BaLu2Co2O7 (C2/m)

The starting structure is that of BaTb2Mn2O7 (C2/m), with Mn replaced by Co, and Tb replaced by Lu.

VASP relaxed the atoms and the lattice in PBE+U, with PBE PAW potentials (O, Co, Ba_sv_GW, Lu_3), a 520 eV cutoff, Gaussian smearing of 0.05 eV, U = 3.32 eV on Co d and 4×4×4 k-points along the computed cell's own vectors. The spins are collinear and spin–orbit coupling is left out, so no moment has an orbital part. An atom's moment is the part within a sphere round it, so the atoms' moments needn't add up to the cell's. In a test, such moments on V to Ni lay typically 0.2 to 0.4 μB from measured ordered moments. In a test, a search of spin orders like the one below ended with antiparallel spins for three in four known antiferromagnets, and with parallel ones for seven in eight ferromagnets.

Computing times, on virtual CPUs of a shared Intel Xeon server
Method | k-points | Work | Runs | Total CPU time
PBE+U (VASP) | 4×4×4 | 1 cell of 24 atoms, relaxed | 14 | 68 h
A total includes any relaxation, mostly from another method's geometry, and further runs for band edges, spin states, other properties or references, whose cells and meshes can differ.

A machine-learned potential finds that the relaxed structure, once disturbed, distorts and gains about 10 meV per atom or more. With the Lu_3 pseudopotential, Lu's bonds to O and F come out up to about 1% shorter than in all-electron runs with the same functional, and volumes up to 4% smaller. The PBE+U formation energy is against the pure elements, each relaxed by the same method but with no U on Co. It includes the fitted corrections of Wang et al. (2021) that the Materials Project uses: −0.687 eV for each O and −1.638 eV for each Co. In a test on known compounds, such values lay typically 0.05 eV per atom from measured enthalpies, and over 0.18 in one case of ten. It doesn't show whether the crystal is stable against other compounds.

Property | Method and value
Net spin moment of the 24-atom cell | PBE+U gives 8.00 μB
Formation energy | PBE+U gives −2.729 eV/atom
Volume | PBE+U gives 12.09 Å³ per atom

In PBE+U the state given has parallel spins, and no gap or one of under 0.1 eV. Its spins started with sizes of 4 μB on Co. The crystal was first relaxed from a start with parallel spins, and two other patterns of signs were then tried at that geometry. The first state is the one given. The nearest other had antiparallel spins that cancel, and lay 10 meV per atom of Co above it. So small a difference leaves the true order open. The same was done from low starting moments on Co, which ended 36 meV per atom higher, with no moment on Co. The relaxation kept the symmetry of the atoms and their starting spins. Any distortions of under 0.02 Å were then averaged out.

The crystal is monoclinic (C2/m). Its 24-atom cell in fractional coordinates:
a, b, c = 10.062, 10.062, 5.431 Å; α, β, γ = 90.04°, 90.04°, 148.16°
O 0.8787 0.1213 0.5
O 0.6012 0.3988 0.5
O 0.4602 0.8838 0.7164
O 0.5398 0.1162 0.2836
O 0.8685 0.1315 0
O 0.1315 0.8685 0
O 0.3988 0.6012 0.5
O 0.1162 0.5398 0.2836
O 0.7779 0.7779 0.7642
O 0.8838 0.4602 0.7164
O 0.6111 0.3889 0
O 0.3889 0.6111 0
O 0.2221 0.2221 0.2358
O 0.1213 0.8787 0.5
Co 0.8618 0.648 0.755
Co 0.352 0.1382 0.245
Co 0.1382 0.352 0.245
Co 0.648 0.8618 0.755
Ba 0.2569 0.2569 0.7464
Ba 0.7431 0.7431 0.2536
Lu 0.0987 0.465 0.725
Lu 0.9013 0.535 0.275
Lu 0.535 0.9013 0.275
Lu 0.465 0.0987 0.725

Spin moments in μB, in the same order of atoms:
PBE+U: −0.03 −0.05 −0.01 −0.01 −0.04 −0.04 −0.05 −0.01 −0.07 −0.01 −0.05 −0.05 −0.07 −0.03 2.12 2.12 2.12 2.12 0.00 0.00 0.01 0.01 0.01 0.01